Relaxed structures: NbFe2Al

Films of NbFe2Al with (110) faces were cut to different thicknesses. Each has the bulk's composition, and bare surfaces. The in-plane lattice was held at the bulk's, and all atoms relaxed.

The (110) surface of NbFe2Al (Fm-3m), 4.2 Å film, relaxed in PBE (GPAW) (doubtful):
8
Lattice="4.1854 0 0 0 5.9191 0 0 0 15.0927" pbc="T T F"
Al 2.093 0 6.405
Nb 2.093 2.96 6.494
Fe 0 1.363 6.66
Fe 0 4.556 6.66
Fe 2.093 1.597 8.433
Fe 2.093 4.322 8.433
Nb 0 0 8.598
Al 0 2.96 8.688

The (110) surface of NbFe2Al (Fm-3m), 6.3 Å film, relaxed in PBE (GPAW) (doubtful):
12
Lattice="4.1854 0 0 0 5.9191 0 0 0 17.1854" pbc="T T F"
Al 2.093 0 6.396
Nb 2.093 2.96 6.504
Fe 0 1.431 6.621
Fe 0 4.488 6.621
Nb 0 0 8.593
Fe 2.093 1.535 8.593
Al 0 2.96 8.593
Fe 2.093 4.384 8.593
Fe 0 1.431 10.565
Fe 0 4.488 10.565
Nb 2.093 2.96 10.681
Al 2.093 0 10.789

The (110) surface of NbFe2Al (Fm-3m), 8.4 Å film, relaxed in PBE (GPAW) (doubtful):
16
Lattice="4.1854 0 0 0 5.9191 0 0 0 19.2781" pbc="T T F"
Al 2.093 0 6.397
Nb 2.093 2.96 6.491
Fe 0 1.428 6.631
Fe 0 4.491 6.631
Nb 0 0 8.596
Fe 2.093 1.51 8.557
Al 0 2.96 8.6
Fe 2.093 4.409 8.557
Al 2.093 0 10.678
Fe 0 1.45 10.721
Nb 2.093 2.96 10.682
Fe 0 4.469 10.721
Fe 2.093 1.531 12.648
Fe 2.093 4.388 12.648
Nb 0 0 12.787
Al 0 2.96 12.881

The (110) surface of NbFe2Al (Fm-3m), 10.5 Å film, relaxed in PBE (GPAW) (doubtful):
20
Lattice="4.1854 0 0 0 5.9191 0 0 0 21.3709" pbc="T T F"
Al 2.093 0 6.401
Nb 2.093 2.96 6.503
Fe 0 1.424 6.625
Fe 0 4.495 6.625
Nb 0 0 8.585
Fe 2.093 1.509 8.574
Al 0 2.96 8.592
Fe 2.093 4.41 8.574
Al 2.093 0 10.685
Fe 0 1.483 10.685
Nb 2.093 2.96 10.685
Fe 0 4.436 10.685
Nb 0 0 12.786
Fe 2.093 1.509 12.797
Al 0 2.96 12.779
Fe 2.093 4.41 12.797
Fe 0 1.424 14.746
Fe 0 4.495 14.746
Nb 2.093 2.96 14.868
Al 2.093 0 14.969
